Relaxed structures: Ni6MnO8

One point defect at a time was put into Ni6MnO8: Ni vacancy (site 2 of 2); Mn-on-Ni antisite (site 2 of 2). The perfect cell has 30 atoms. Its lattice was held, and the atoms relaxed.

Ni6MnO8 (R-3m), spin-polarized, relaxed in PBE (Quantum ESPRESSO):
{"group": "R-3m", "cell": {"a": 5.926, "c": 14.311}, "sites": [["Mn", "3a", 0, 0, 0], ["Ni", "9d", 0, 0.5, 0.5], ["Ni", "9e", 0, 0.5, 0], ["O", "6c", 0, 0, 0.2504], ["O", "18h", 0.026, 0.513, 0.7431]]}

A neutral Ni vacancy (site 2 of 2) in Ni6MnO8 (R-3m), 30-atom cell, spin-polarized, relaxed in PBE (Quantum ESPRESSO):
{"group": "C2/m", "cell": {"a": 10.265, "b": 5.926, "c": 10.135, "beta": 109.73}, "sites": [["Mn", "2a", 0, 0, 0], ["Mn", "2d", 0, 0.5, 0.5], ["Ni", "2b", 0, 0.5, 0], ["Ni", "4e", 0.25, 0.25, 0], ["Ni", "4f", 0.25, 0.25, 0.5], ["Ni", "4i", 0.249, 0.5, 0.7498], ["Ni", "8j", 0.0004, 0.243, 0.7416], ["O", "4i", 0.1148, 0.5, 0.3855], ["O", "4i", 0.1156, 0, 0.8848], ["O", "4i", 0.1275, 0.5, 0.8727], ["O", "4i", 0.1354, 0, 0.3668], ["O", "8j", 0.1155, 0.2279, 0.1159], ["O", "8j", 0.1235, 0.2852, 0.6217]]}

A neutral Mn-on-Ni antisite (site 2 of 2) in Ni6MnO8 (R-3m), 30-atom cell, spin-polarized, relaxed in PBE (Quantum ESPRESSO):
{"group": "C2/m", "cell": {"a": 10.265, "b": 5.926, "c": 10.135, "beta": 109.73}, "sites": [["Mn", "2a", 0, 0, 0], ["Mn", "2c", 0, 0, 0.5], ["Mn", "2d", 0, 0.5, 0.5], ["Ni", "2b", 0, 0.5, 0], ["Ni", "4e", 0.25, 0.25, 0], ["Ni", "4f", 0.25, 0.25, 0.5], ["Ni", "4i", 0.2499, 0, 0.2478], ["Ni", "8j", 0.0003, 0.2513, 0.248], ["O", "4i", 0.1152, 0, 0.885], ["O", "4i", 0.1161, 0.5, 0.3862], ["O", "4i", 0.1244, 0.5, 0.8766], ["O", "4i", 0.1261, 0, 0.3734], ["O", "8j", 0.1149, 0.2315, 0.1136], ["O", "8j", 0.1153, 0.2706, 0.6161]]}
